Relaxed structures: NiSi2

A uniaxial stress strained NiSi2 along [001]. Positive strain is tensile. The atoms and the rest of the lattice relaxed, so that the only stress is the imposed one.

NiSi2 (Fm-3m), relaxed in vdW-DF (SIESTA):
{"group": "Fm-3m", "cell": {"a": 5.557}, "sites": [["Ni", "4a", 0, 0, 0], ["Si", "8c", 0.25, 0.25, 0.25]]}

NiSi2 (Fm-3m), -0.75% uniaxial strain along [001], relaxed in PBEsol (our DFT code):
{"group": "I4/mmm", "cell": {"a": 3.823, "c": 5.348}, "sites": [["Ni", "2a", 0, 0, 0], ["Si", "4d", 0, 0.5, 0.25]]}

NiSi2 (Fm-3m), -0.75% uniaxial strain along [001], relaxed in PBE (VASP):
{"group": "I4/mmm", "cell": {"a": 3.863, "c": 5.404}, "sites": [["Ni", "2a", 0, 0, 0], ["Si", "4d", 0, 0.5, 0.25]]}

NiSi2 (Fm-3m), -0.75% uniaxial strain along [001], relaxed in r2SCAN (our DFT code):
{"group": "I4/mmm", "cell": {"a": 3.818, "c": 5.344}, "sites": [["Ni", "2a", 0, 0, 0], ["Si", "4d", 0, 0.5, 0.25]]}

NiSi2 (Fm-3m), -0.75% uniaxial strain along [001], relaxed in vdW-DF (SIESTA):
{"group": "I4/mmm", "cell": {"a": 3.941, "c": 5.515}, "sites": [["Ni", "2a", 0, 0, 0], ["Si", "4d", 0, 0.5, 0.25]]}

NiSi2 (Fm-3m), -1.5% uniaxial strain along [001], relaxed in PBEsol (our DFT code):
{"group": "I4/mmm", "cell": {"a": 3.836, "c": 5.308}, "sites": [["Ni", "2a", 0, 0, 0], ["Si", "4d", 0, 0.5, 0.25]]}

NiSi2 (Fm-3m), -1.5% uniaxial strain along [001], relaxed in PBE (VASP):
{"group": "I4/mmm", "cell": {"a": 3.876, "c": 5.363}, "sites": [["Ni", "2a", 0, 0, 0], ["Si", "4d", 0, 0.5, 0.25]]}

NiSi2 (Fm-3m), -1.5% uniaxial strain along [001], relaxed in vdW-DF (SIESTA):
{"group": "I4/mmm", "cell": {"a": 3.953, "c": 5.474}, "sites": [["Ni", "2a", 0, 0, 0], ["Si", "4d", 0, 0.5, 0.25]]}

NiSi2 (Fm-3m), -2.25% uniaxial strain along [001], relaxed in PBEsol (our DFT code):
{"group": "I4/mmm", "cell": {"a": 3.848, "c": 5.268}, "sites": [["Ni", "2a", 0, 0, 0], ["Si", "4d", 0, 0.5, 0.25]]}

NiSi2 (Fm-3m), -2.25% uniaxial strain along [001], relaxed in PBE (VASP):
{"group": "I4/mmm", "cell": {"a": 3.888, "c": 5.322}, "sites": [["Ni", "2a", 0, 0, 0], ["Si", "4d", 0, 0.5, 0.25]]}

NiSi2 (Fm-3m), -2.25% uniaxial strain along [001], relaxed in r2SCAN (our DFT code):
{"group": "I4/mmm", "cell": {"a": 3.844, "c": 5.263}, "sites": [["Ni", "2a", 0, 0, 0], ["Si", "4d", 0, 0.5, 0.25]]}

NiSi2 (Fm-3m), -2.25% uniaxial strain along [001], relaxed in vdW-DF (SIESTA):
{"group": "I4/mmm", "cell": {"a": 3.965, "c": 5.432}, "sites": [["Ni", "2a", 0, 0, 0], ["Si", "4d", 0, 0.5, 0.25]]}

NiSi2 (Fm-3m), -2.25% uniaxial strain along [001], other dimensions held, relaxed in PBEsol (our DFT code):
{"group": "I4/mmm", "cell": {"a": 3.811, "c": 5.268}, "sites": [["Ni", "2a", 0, 0, 0], ["Si", "4d", 0, 0.5, 0.25]]}

NiSi2 (Fm-3m), -2.25% uniaxial strain along [001], other dimensions held, relaxed in PBE (VASP):
{"group": "I4/mmm", "cell": {"a": 3.85, "c": 5.322}, "sites": [["Ni", "2a", 0, 0, 0], ["Si", "4d", 0, 0.5, 0.25]]}

NiSi2 (Fm-3m), -2.25% uniaxial strain along [001], other dimensions held, relaxed in r2SCAN (our DFT code):
{"group": "I4/mmm", "cell": {"a": 3.807, "c": 5.263}, "sites": [["Ni", "2a", 0, 0, 0], ["Si", "4d", 0, 0.5, 0.25]]}

NiSi2 (Fm-3m), -2.25% uniaxial strain along [001], other dimensions held, relaxed in vdW-DF (SIESTA):
{"group": "I4/mmm", "cell": {"a": 3.929, "c": 5.432}, "sites": [["Ni", "2a", 0, 0, 0], ["Si", "4d", 0, 0.5, 0.25]]}
